Computed properties of YNaSSe (Cmmm)

This crystal was derived from YAgSSe (P21) by relaxing it anew from a structure of space group Cmm2, then replacing Ag by Na.

We optimised the atoms and lattice with plane-wave HSE06 in our DFT code, keeping the symmetry. We then ran G0W0@PBEsol (VASP) on the result. For comparison we relaxed it with r2SCAN (our DFT code) and r2SCAN+SOC (our DFT code).

Computing times, on virtual CPUs of a shared Intel Xeon server
Method | k-points | One run
HSE06 (our DFT code) | 4×4×7 | 2.5 min on 2 CPUs
r2SCAN (our DFT code) | 4×4×7 | 71 s on 1 CPU
r2SCAN+SOC (our DFT code) | 4×4×7 | 67 s on 2 CPUs
DD-r2SCANH (our DFT code) | 3×3×4 | 76 s on 2 CPUs
G0W0@PBEsol (VASP) | 2×2×4 | not given
evGW0@PBEsol (VASP) | 2×2×4 | not given
One run is the wall time to compute the 8-atom cell from scratch, at fixed geometry with those k-points, plus any analysis of its bands, orbitals and charges, which differs between methods. One run of DD-r2SCANH (our DFT code) leaves out the run for its permittivity.

The G0W0@PBEsol gap is rough, as its basis and k-mesh aren't fully converged. The formation energy's elemental references include the S8 molecule.

Property | HSE06 | G0W0@PBEsol | r2SCAN | r2SCAN+SOC
Band gap (eV) | 2.58 | 2.95 | 2.10 | 2.05
Formation energy (eV/atom) | −1.886 | n/a | −1.971 | −1.971
Volume per atom (Å³) | 23.93 | n/a | 23.96 | 23.96
Harmonic-mean electron mass (m_e) | n/a | n/a | 0.472 | 0.471
Harmonic-mean hole mass (m_e) | n/a | n/a | 0.44 | 0.44
Highest TO phonon at Γ (cm⁻¹) | 320 | n/a | 325 | n/a

In HSE06 the gap is direct. The self-consistent evGW0@PBEsol in the program VASP gives a band gap of 3.15 eV. Local-orbital PBEsol in the program CP2K has no result, as it failed a test of convergence.

At 0 K, HSE06 finds no imaginary vibration at the zone centre.

The crystal is orthorhombic (Cmmm). Its primitive cell in fractional coordinates:
a, b, c = 6.95, 6.95, 3.996 Å; α, β, γ = 90°, 90°, 97.2°
S 0.3019 0.3019 0.1576
S 0.6981 0.6981 0.1576
Se 0.7982 0.2018 0.6576
Se 0.2018 0.7982 0.6576
Y 0 0 0.1576
Y 0.5 0.5 0.6576
Na 0 0.5 0.1576
Na 0.5 0 0.1576

Na has 2 S at 2.65 and 4 Se at 3.09 Å.